MgZn6O7 (C2/m)

MgZn6O7 was modelled from CdZn6O7 (C2/m; itself made from ZnO by substitution) by replacing Cd by Mg.

Method
PBE: plane-wave DFT (our DFT code), gave the structure
HSE06: hybrid DFT (our DFT code), at the PBE geometry
MACE-MPA-0: machine-learned potential, relaxed for itself

Computing times, on virtual CPUs of a shared Intel Xeon (Granite Rapids) server
Method | k-points | One run
PBE (our DFT code) | 11×11×4 | 4.1 min on 1 CPU
r2SCAN (our DFT code) | 11×11×4 | 4.1 min on 6 CPUs
HSE06 (our DFT code) | 6×6×2 | 98 s on 6 CPUs
MACE-MPA-0 | n/a | under 1 s on 1 CPU
One run is the wall time to compute the 14-atom cell from scratch, at fixed geometry with those k-points, plus any analysis of its bands, orbitals and charges, which differs between methods.

Properties
Property | Method and value
Band gap (eV) | PBE gives 1.09, HSE06 gives 2.81
Formation energy (eV/atom) | PBE gives −1.472, MACE-MPA-0 gives −1.634
Volume per atom (Å³) | PBE gives 10.08, MACE-MPA-0 gives 10.11
Bulk modulus (GPa) | MACE-MPA-0 gives 176
Harmonic-mean electron mass (m_e) | PBE gives 0.195

In PBE the gap is indirect; the valence edge is mainly O p; the conduction edge is mainly Zn s and O s. Local-orbital LDA in the program SIESTA disagrees on the volume per atom, giving 9.24 Å³.

Experiment
A sample of this composition has been made, with a cell that fits P63mc (Farmer et al., 2023).

Stability
At 0 K, MACE-MPA-0 finds no imaginary vibration in a supercell of 56 atoms.

Structure
data_MgZn6O7
_symmetry_space_group_name_H-M 'C2/m'
_symmetry_Int_Tables_number 12
_cell_length_a 10.127
_cell_length_b 3.057
_cell_length_c 9.161
_cell_angle_alpha 90
_cell_angle_beta 95.75
_cell_angle_gamma 90
loop_
_atom_site_label
_atom_site_fract_x
_atom_site_fract_y
_atom_site_fract_z
O1 0.1394 0 0.0696
O2 0.4284 0 0.2119
O3 0 0 0.5
O4 0.286 0 0.6432
Zn1 0.0706 0 0.2861
Zn2 0.3571 0 0.4267
Zn3 0.7834 0 0.1421
Mg1 0 0.5 0

Mg has 6 O at 2.13 to 2.14 Å; Zn has 6 O at 2.15 to 2.18 Å.